Crystal record: MgGeSbAs (P-4)

This crystal was derived from MgGeAs2 (I-42d) by making a 2 + 2 superlattice of As and Sb (001) planes.

We optimised the atoms and lattice with plane-wave HSE06 in VASP, keeping the symmetry. We then ran the hybrid LC-ωPBE (VASP) on the result. For comparison we relaxed it with r2SCAN (VASP) and the machine-learned potential PET-MAD-S 1.6.

Computing times, on virtual CPUs of a shared Intel Xeon server
Method | k-points | One run
HSE06 (VASP) | 3×3×2 | 6.6 min on 16 CPUs
r2SCAN (VASP) | 4×4×2 | 4.9 min on 2 CPUs
LC-ωPBE (VASP) | 2×2×1 | 5.4 min on 2 CPUs
PET-MAD-S 1.6 | n/a | under 1 s on 1 CPU
One run is the wall time to compute the 16-atom cell from scratch, at fixed geometry with those k-points, plus any analysis of its bands, orbitals and charges, which differs between methods. Semilocal runs correct the energies, forces and stresses of HSE06 (VASP) for a coarse k-mesh, and a single run's time leaves them out.

Spin-orbit coupling is left out of the properties listed below, though the crystal holds Sb. LC-ωPBE is a long-range-corrected hybrid that was made for molecules, and leaves out a solid's screening. LC-ωPBE typically makes a semiconductor's gap 4.5 eV too wide. The HSE06 k-mesh is coarse, which can put its gap about 0.05 eV off.

Property | HSE06 | r2SCAN | PET-MAD-S 1.6 | LC-ωPBE
Band gap (eV) | 1.16 | 0.86 | n/a | 5.47
Formation energy (eV/atom) | −0.227 | −0.230 | −0.219 | n/a
Volume per atom (Å³) | 27.72 | 27.80 | 27.87 | n/a
Bulk modulus (GPa) | n/a | n/a | 48 | n/a
Harmonic-mean electron mass (m_e) | 0.097 | 0.097 | n/a | n/a
Harmonic-mean hole mass (m_e) | 0.17 | 0.16 | n/a | n/a

In HSE06 the gap is direct in this ordered cell; the valence edge is mainly Sb p and As p. SG4 in the program VASP disagrees on the formation energy, giving −0.072 eV/atom.

At 0 K, PET-MAD-S 1.6 finds no imaginary vibration in a supercell of 64 atoms.

The crystal is tetragonal, P-4 (No. 81), with a = 6.199 Å, c = 11.541 Å. Its sites are Mg 2g (0, 1/2, 0.2159), 1a (0, 0, 0), 1d (1/2, 1/2, 1/2); Ge 2g (1/2, 0, 0.2346), 1c (1/2, 1/2, 0), 1b (0, 0, 1/2); Sb 4h (0.238, 0.243, 0.6369); As 4h (0.284, 0.244, 0.1130).